Relaxed structures: MgSe

In MgSe, a fraction x of the Mg atoms was replaced by Ca. Every composition used one cell of 16 atoms with 8 of these sites, and the atoms and the lattice relaxed.

MgSe (F-43m), relaxed in r2SCAN-L (VASP):
{"group": "F-43m", "cell": {"a": 5.919}, "sites": [["Mg", "4a", 0, 0, 0], ["Se", "4d", 0.25, 0.25, 0.75]]}

MgSe (F-43m), relaxed in PBEsol+D3(BJ) (SIESTA):
{"group": "F-43m", "cell": {"a": 5.92}, "sites": [["Mg", "4a", 0, 0, 0], ["Se", "4d", 0.25, 0.25, 0.75]]}

CaMg7Se8 (F-43m), relaxed in PBEsol (VASP):
{"group": "F-43m", "cell": {"a": 12.021}, "sites": [["Ca", "4a", 0, 0, 0], ["Mg", "4b", 0, 0, 0.5], ["Mg", "24g", 0.0001, 0.25, 0.75], ["Se", "16e", 0.1252, 0.1252, 0.6252], ["Se", "16e", 0.1319, 0.1319, 0.1319]]}

CaMg7Se8 (F-43m), relaxed in PBEsol+D3(BJ) (SIESTA):
{"group": "F-43m", "cell": {"a": 11.973}, "sites": [["Ca", "4a", 0, 0, 0], ["Mg", "4b", 0, 0, 0.5], ["Mg", "24g", 0.0002, 0.25, 0.75], ["Se", "16e", 0.1251, 0.1251, 0.6251], ["Se", "16e", 0.1314, 0.1314, 0.1314]]}

CaMgSe2 (P-4m2), relaxed in r2SCAN (VASP):
{"group": "P-4m2", "cell": {"a": 4.379, "c": 6.372}, "sites": [["Ca", "1a", 0, 0, 0], ["Mg", "1c", 0.5, 0.5, 0.5], ["Se", "2g", 0, 0.5, 0.7208]]}

CaMgSe2 (P-4m2), relaxed in PBEsol (VASP):
{"group": "P-4m2", "cell": {"a": 4.358, "c": 6.342}, "sites": [["Ca", "1a", 0, 0, 0], ["Mg", "1c", 0.5, 0.5, 0.5], ["Se", "2g", 0, 0.5, 0.7227]]}

CaMgSe2 (P-4m2), relaxed in PBEsol+D3(BJ) (SIESTA):
{"group": "P-4m2", "cell": {"a": 4.331, "c": 6.298}, "sites": [["Ca", "1a", 0, 0, 0], ["Mg", "1c", 0.5, 0.5, 0.5], ["Se", "2g", 0, 0.5, 0.7251]]}

Ca3MgSe4 (P-43m), relaxed in r2SCAN (VASP):
{"group": "P-43m", "cell": {"a": 6.41}, "sites": [["Ca", "3d", 0, 0, 0.5], ["Mg", "1b", 0.5, 0.5, 0.5], ["Se", "4e", 0.2651, 0.2651, 0.2651]]}

Ca3MgSe4 (P-43m), relaxed in PBEsol (VASP):
{"group": "P-43m", "cell": {"a": 6.366}, "sites": [["Ca", "3d", 0, 0, 0.5], ["Mg", "1b", 0.5, 0.5, 0.5], ["Se", "4e", 0.264, 0.264, 0.264]]}

Ca3MgSe4 (P-43m), relaxed in PBEsol+D3(BJ) (SIESTA):
{"group": "P-43m", "cell": {"a": 6.314}, "sites": [["Ca", "3d", 0, 0, 0.5], ["Mg", "1b", 0.5, 0.5, 0.5], ["Se", "4e", 0.2627, 0.2627, 0.2627]]}

CaSe (F-43m), relaxed in r2SCAN (VASP):
{"group": "F-43m", "cell": {"a": 6.57}, "sites": [["Ca", "4a", 0, 0, 0], ["Se", "4d", 0.25, 0.25, 0.75]]}

CaSe (F-43m), relaxed in PBEsol (VASP):
{"group": "F-43m", "cell": {"a": 6.509}, "sites": [["Ca", "4a", 0, 0, 0], ["Se", "4d", 0.25, 0.25, 0.75]]}

CaSe (F-43m), relaxed in r2SCAN-L (VASP):
{"group": "F-43m", "cell": {"a": 6.532}, "sites": [["Ca", "4a", 0, 0, 0], ["Se", "4d", 0.25, 0.25, 0.75]]}

CaSe (F-43m), relaxed in PBEsol+D3(BJ) (SIESTA):
{"group": "F-43m", "cell": {"a": 6.442}, "sites": [["Ca", "4a", 0, 0, 0], ["Se", "4d", 0.25, 0.25, 0.75]]}
